Trigonal Ba3PtAu2As3 from first principles

Ba3PtAu2As3 was modelled from BaPdAs (P-6m2) by replacing Pd by Au, then replacing 33.3% of the Au by Pt in an ordered pattern.

Method
Our DFT code relaxed the cell in r2SCAN, with our DFT code's soft PAW datasets, plane waves to 500 eV, Gaussian smearing of 0.1 eV. A copy was also relaxed with the hybrid HSE06 (our DFT code) and PBEsol (our DFT code).

Computing times, on virtual CPUs of a shared AMD EPYC server
Method | k-points | One run
r2SCAN (our DFT code) | 6×6×6 | 95 s on 1 CPU
r2SCAN (GPAW) | 6×6×6 | not given
PBEsol (our DFT code) | 6×6×6 | 67 s on 1 CPU
OFR2 (VASP) | 6×6×6 | not given
r2SCAN+D3(BJ) (our DFT code) | 6×6×6 | 52 s on 1 CPU
HSE06 (our DFT code) | 6×6×6 | 74 s on 8 CPUs
HSE12 (our DFT code) | 6×6×6 | 75 s on 8 CPUs
One run is the wall time to compute the 9-atom cell from scratch, at fixed geometry with those k-points, plus any analysis of its bands, orbitals and charges, which differs between methods.

HSE06 tends to make a metal's bands too wide and its moments too large, so a GGA is often nearer to measurement. The density of states is a broadened average over interpolated bands, and can be 20% or more from the value at the Fermi level itself.

Structure
The crystal is trigonal (R32). Its primitive cell in extended XYZ format, in Å:
9
Lattice="-2.2325 3.8669 4.7168 -2.2325 -3.8669 4.7168 4.4651 0 4.7168" pbc="T T T"
As -0.064 -2.541 7.075
As 2.296 1.326 7.075
As -2.233 1.216 7.075
Pt -2.233 -1.289 7.075
Au 0 2.578 7.094
Au 2.233 -1.289 7.056
Ba -2.207 -3.852 4.717
Ba -0.025 0.015 4.717
Ba 0 -0.029 9.434

Properties
Property | Method and value
Formation energy (eV/atom) | r2SCAN gives −1.110, HSE06 gives −1.068, PBEsol gives −0.964
Volume per atom (Å³) | r2SCAN gives 27.15, HSE06 gives 27.08, PBEsol gives 26.21
Bulk modulus (GPa) | HSE06 gives 60, PBEsol gives 64
Density of states within 0.4 eV of E_F (states/eV per atom) | r2SCAN gives 0.23, HSE06 gives 0.18, PBEsol gives 0.27
Shear modulus (GPa) | HSE06 gives 32, PBEsol gives 32
Debye temperature from elasticity (K) | HSE06 gives 216, PBEsol gives 215

It has no band gap in r2SCAN. It has none in HSE06 or HSE12 either.

Stability
At 0 K, r2SCAN finds no imaginary vibration at the zone centre. Its r2SCAN energy of mixing from BaAuAs and BaPtAs in the P-6m2 structure is −11 meV/atom.